Relaxed structures: Cr8Al

In Cr8Al, every Cr atom was replaced by Mn, Co or Ni. Each began in the structure of Cr8Al, and the atoms and the lattice relaxed within its symmetry.

Ni8Al (I4/mmm), held on the lattice of Cr8Al, spin-polarized, relaxed in PBEsol (VASP):
{"group": "I4/mmm", "cell": {"a": 8.538, "c": 2.822}, "sites": [["Al", "2a", 0, 0, 0], ["Ni", "8h", 0.1668, 0.1668, 0.5], ["Ni", "8i", 0, 0.335, 0]]}
